Relaxed structures: MnAl2Si

In MnAl2Si, every Mn atom was replaced by Fe, Co or Cu. Each began in the structure of MnAl2Si, and the atoms and the lattice relaxed within its symmetry.

MnAl2Si (P63/mmc), relaxed in WC (GPAW):
{"group": "P6_3/mmc", "cell": {"a": 3.982, "c": 7.955}, "sites": [["Al", "4f", "1/3", "2/3", 0.5792], ["Mn", "2c", "1/3", "2/3", 0.25], ["Si", "2b", 0, 0, 0.25]]}

MnAl2Si (P63/mmc), relaxed in rMS-RPBEl (VASP):
{"group": "P6_3/mmc", "cell": {"a": 3.993, "c": 7.987}, "sites": [["Al", "4f", "1/3", "2/3", 0.5794], ["Mn", "2c", "1/3", "2/3", 0.25], ["Si", "2b", 0, 0, 0.25]]}

FeAl2Si (P63/mmc), relaxed in WC (GPAW):
{"group": "P6_3/mmc", "cell": {"a": 3.992, "c": 7.682}, "sites": [["Al", "4f", "1/3", "2/3", 0.5799], ["Fe", "2c", "1/3", "2/3", 0.25], ["Si", "2b", 0, 0, 0.25]]}

FeAl2Si (P63/mmc), relaxed in rMS-RPBEl (VASP):
{"group": "P6_3/mmc", "cell": {"a": 4.002, "c": 7.712}, "sites": [["Al", "4f", "1/3", "2/3", 0.5801], ["Fe", "2c", "1/3", "2/3", 0.25], ["Si", "2b", 0, 0, 0.25]]}

FeAl2Si (P63/mmc), relaxed in HSE06 (our DFT code):
{"group": "P6_3/mmc", "cell": {"a": 3.955, "c": 7.633}, "sites": [["Al", "4f", "1/3", "2/3", 0.5804], ["Fe", "2c", "1/3", "2/3", 0.25], ["Si", "2b", 0, 0, 0.25]]}

CoAl2Si (P63/mmc), unstable to distortion according to a learned potential, relaxed in PBEsol (our DFT code):
{"group": "P6_3/mmc", "cell": {"a": 4.018, "c": 7.518}, "sites": [["Al", "4f", "1/3", "2/3", 0.5779], ["Co", "2c", "1/3", "2/3", 0.25], ["Si", "2b", 0, 0, 0.25]]}

CoAl2Si (P63/mmc), unstable to distortion according to a learned potential, relaxed in WC (GPAW):
{"group": "P6_3/mmc", "cell": {"a": 4.032, "c": 7.539}, "sites": [["Al", "4f", "1/3", "2/3", 0.5778], ["Co", "2c", "1/3", "2/3", 0.25], ["Si", "2b", 0, 0, 0.25]]}

CoAl2Si (P63/mmc), unstable to distortion according to a learned potential, relaxed in rMS-RPBEl (VASP):
{"group": "P6_3/mmc", "cell": {"a": 4.037, "c": 7.578}, "sites": [["Al", "4f", "1/3", "2/3", 0.5778], ["Co", "2c", "1/3", "2/3", 0.25], ["Si", "2b", 0, 0, 0.25]]}

CoAl2Si (P63/mmc), unstable to distortion according to a learned potential, relaxed in HSE06 (our DFT code):
{"group": "P6_3/mmc", "cell": {"a": 3.983, "c": 7.561}, "sites": [["Al", "4f", "1/3", "2/3", 0.5781], ["Co", "2c", "1/3", "2/3", 0.25], ["Si", "2b", 0, 0, 0.25]]}

CuAl2Si (P63/mmc), unstable to distortion according to a learned potential, relaxed in PBEsol (our DFT code):
{"group": "P6_3/mmc", "cell": {"a": 4.222, "c": 7.864}, "sites": [["Al", "4f", "1/3", "2/3", 0.5789], ["Cu", "2c", "1/3", "2/3", 0.25], ["Si", "2b", 0, 0, 0.25]]}

CuAl2Si (P63/mmc), unstable to distortion according to a learned potential, relaxed in WC (GPAW):
{"group": "P6_3/mmc", "cell": {"a": 4.236, "c": 7.887}, "sites": [["Al", "4f", "1/3", "2/3", 0.5787], ["Cu", "2c", "1/3", "2/3", 0.25], ["Si", "2b", 0, 0, 0.25]]}

CuAl2Si (P63/mmc), unstable to distortion according to a learned potential, relaxed in rMS-RPBEl (VASP):
{"group": "P6_3/mmc", "cell": {"a": 4.244, "c": 7.915}, "sites": [["Al", "4f", "1/3", "2/3", 0.5787], ["Cu", "2c", "1/3", "2/3", 0.25], ["Si", "2b", 0, 0, 0.25]]}

CuAl2Si (P63/mmc), unstable to distortion according to a learned potential, relaxed in HSE06 (our DFT code):
{"group": "P6_3/mmc", "cell": {"a": 4.212, "c": 8.131}, "sites": [["Al", "4f", "1/3", "2/3", 0.5799], ["Cu", "2c", "1/3", "2/3", 0.25], ["Si", "2b", 0, 0, 0.25]]}
